Relaxed structures: Ga3Al3N5As

The amount of Zn in Ga3Al3N5As was varied, by putting it in place of one Ga atom (site 3 of 3) in cells of 36 and 24 atoms. In each cell the atoms and the lattice relaxed.

Zn substituting for Ga (site 3 of 3) in Ga3Al3N5As (Cm), 11.1% Zn, relaxed in PBE (VASP):
36
Lattice="7.9208 0.0153 0 1.6672 -5.9629 -4.8707 -1.6672 5.9629 -4.8707" pbc="T T T"
N 2.885 -1.659 -8.119
N 7.672 -1.014 -8.119
Ga 0.759 0.663 -8.112
Al 5.608 1.053 -8.112
N 8.899 -3.817 -6.496
As 5.679 -3.187 -6.526
Al 6.696 -1.103 -6.477
Al 3.265 -0.59 -6.496
N 5.219 0.097 -6.488
N 1.876 0.767 -6.547
Ga 2.296 2.654 -6.485
Ga -0.597 3.358 -6.484
N 6.87 -5.865 -4.871
N 3.513 -5.18 -4.871
Ga 4.024 -3.275 -4.871
Ga 1.083 -2.599 -4.871
N 2.903 -1.658 -4.871
N 7.668 -1.104 -4.871
Zn 0.734 0.665 -4.871
Al 5.614 1.07 -4.871
N 7.159 2.224 -4.871
As 3.989 2.765 -4.871
Al 5.006 4.851 -4.871
Al 1.602 5.36 -4.871
Al 6.696 -1.103 -3.264
N 5.219 0.097 -3.254
Ga 2.296 2.654 -3.256
Ga -0.597 3.358 -3.258
N 8.899 -3.817 -3.246
As 5.679 -3.187 -3.216
Al 3.265 -0.59 -3.245
N 1.876 0.767 -3.194
N 2.885 -1.659 -1.622
N 7.672 -1.014 -1.622
Ga 0.759 0.663 -1.629
Al 5.608 1.053 -1.629

Zn substituting for Ga (site 3 of 3) in Ga3Al3N5As (Cm), 16.7% Zn, relaxed in PBE (VASP):
24
Lattice="1.67 -5.9792 1.6115 0.0017 0.0004 6.4461 -7.9481 -0.0196 -3.2252" pbc="T T T"
Ga -6.89 -2.616 -1.604
N -5.05 -1.685 -1.61
Zn -5.549 -5.327 0.001
As -2.243 -3.214 -0.026
Al -1.236 -1.11 0.009
Al -4.673 -0.61 0.003
N -1.047 -5.894 1.613
Ga -3.963 -3.34 1.607
Ga -6.867 -2.635 1.6
N -5.042 -1.699 1.609
N -0.266 -1.105 1.604
N -4.378 -5.221 1.651
Ga -5.504 -5.343 3.22
Al -0.638 -4.917 3.224
N 0.912 -3.772 3.224
As -2.254 -3.201 3.248
Al -1.226 -1.118 3.211
Al -4.669 -0.614 3.218
N -1.04 -5.899 4.831
N -4.385 -5.23 4.792
Ga -4.005 -3.343 4.841
N -0.236 -1.034 4.838
Al -0.634 -4.941 6.443
N 0.983 -3.845 6.446
